Relaxed structures: Pb2SnSSe2

Films of Pb2SnSSe2 with (11-20) faces were cut to different thicknesses. Each has the bulk's composition, and bare surfaces. The in-plane lattice was held at the bulk's, and all atoms relaxed.

The (11-20) surface of Pb2SnSSe2 (P3m1), 4.3 Å film, relaxed in PBE (Quantum ESPRESSO):
12
Lattice="10.5847 0 0 0 7.4517 0 0 0 15.1537" pbc="T T F"
Sn 10.578 3.741 6.543
Pb 7.184 6.317 6.541
Pb 3.534 1.306 6.575
Se 5.286 3.701 6.763
Se 1.609 6.155 6.768
S 8.855 1.135 6.99
S 8.855 4.861 8.164
Se 1.609 2.429 8.386
Se 5.286 7.426 8.39
Sn 10.578 0.015 8.611
Pb 7.184 2.592 8.613
Pb 3.534 5.032 8.579

The (11-20) surface of Pb2SnSSe2 (P3m1), 6.5 Å film, relaxed in PBE (Quantum ESPRESSO):
18
Lattice="10.5847 0 0 0 7.4517 0 0 0 17.3074" pbc="T T F"
Se 5.193 3.583 6.529
Pb 3.644 1.424 6.596
Se 1.536 6.047 6.571
Pb 7.295 6.369 6.6
S 8.763 0.992 6.745
Sn 0.066 3.965 6.655
Sn 10.469 0.005 8.654
Se 1.65 2.46 8.654
Pb 7.143 2.503 8.654
Pb 3.517 4.949 8.654
S 8.872 4.977 8.654
Se 5.326 7.411 8.654
S 8.763 0.992 10.562
Pb 3.644 1.424 10.711
Sn 0.066 3.965 10.652
Se 1.536 6.047 10.736
Pb 7.295 6.369 10.707
Se 5.193 3.583 10.779

The (11-20) surface of Pb2SnSSe2 (P3m1), 8.6 Å film, relaxed in PBE (Quantum ESPRESSO):
24
Lattice="10.5847 0 0 0 7.4517 0 0 0 19.4612" pbc="T T F"
Pb 3.591 1.329 6.439
Sn 10.582 3.828 6.515
Pb 7.223 6.348 6.465
Se 5.296 3.674 6.553
Se 1.586 6.154 6.591
S 8.843 1.129 6.788
S 8.829 4.91 8.186
Se 1.667 2.4 8.289
Se 5.277 7.417 8.34
Pb 3.516 4.969 8.438
Sn 10.539 7.445 8.45
Pb 7.143 2.558 8.473
Pb 3.516 1.243 11.023
Sn 10.539 3.72 11.011
Pb 7.143 6.284 10.988
Se 5.277 3.692 11.121
Se 1.667 6.126 11.172
S 8.829 1.185 11.275
S 8.843 4.855 12.674
Sn 10.582 0.102 12.946
Se 1.586 2.428 12.87
Se 5.296 7.4 12.908
Pb 7.223 2.622 12.996
Pb 3.591 5.055 13.022
